Relaxed structures: Sc2GaAlO6

In Sc2GaAlO6, one Al atom in 4 was replaced by Sn or Pb. All runs used one cell of 40 atoms, in which the atoms and the lattice relaxed.

Sn substituting for Al in Sc2GaAlO6 (R3), 1 in 4, spin-polarized, relaxed in PBEsol (VASP):
{"group": "R3", "cell": {"a": 10.368, "c": 13.769}, "sites": [["Al", "9b", 0.1668, 0.832, 0.9818], ["Ga", "3a", 0, 0, 0.1464], ["Ga", "9b", 0.0014, 0.5033, 0.1413], ["O", "9b", 0.0005, 0.8185, 0.9185], ["O", "9b", 0.0182, 0.3476, 0.5878], ["O", "9b", 0.0267, 0.6808, 0.0762], ["O", "9b", 0.0271, 0.8283, 0.5768], ["O", "9b", 0.029, 0.1784, 0.0807], ["O", "9b", 0.1568, 0.4746, 0.0821], ["O", "9b", 0.1601, 0.0076, 0.753], ["O", "9b", 0.1609, 0.1401, 0.2489], ["Sc", "3a", 0, 0, 0.3578], ["Sc", "3a", 0, 0, 0.8643], ["Sc", "9b", 0.0086, 0.5017, 0.8593], ["Sc", "9b", 0.1719, 0.3441, 0.6904], ["Sn", "3a", 0, 0, 0.641]]}

Pb substituting for Al in Sc2GaAlO6 (R3), 1 in 4, spin-polarized, relaxed in PBEsol (VASP):
{"group": "R3", "cell": {"a": 10.395, "c": 13.853}, "sites": [["Al", "9b", 0.1661, 0.8316, 0.9818], ["Ga", "3a", 0, 0, 0.1461], ["Ga", "9b", 0.0018, 0.5049, 0.1389], ["O", "9b", 0.0024, 0.8224, 0.9201], ["O", "9b", 0.0156, 0.346, 0.5902], ["O", "9b", 0.0264, 0.6817, 0.0753], ["O", "9b", 0.028, 0.8177, 0.5752], ["O", "9b", 0.0287, 0.178, 0.0816], ["O", "9b", 0.159, 0.4766, 0.0842], ["O", "9b", 0.161, 0.1394, 0.2493], ["O", "9b", 0.1631, 0.0065, 0.7556], ["Pb", "3a", 0, 0, 0.6339], ["Sc", "3a", 0, 0, 0.3566], ["Sc", "3a", 0, 0, 0.8622], ["Sc", "9b", 0.0112, 0.5021, 0.8588], ["Sc", "9b", 0.1722, 0.3458, 0.6895]]}
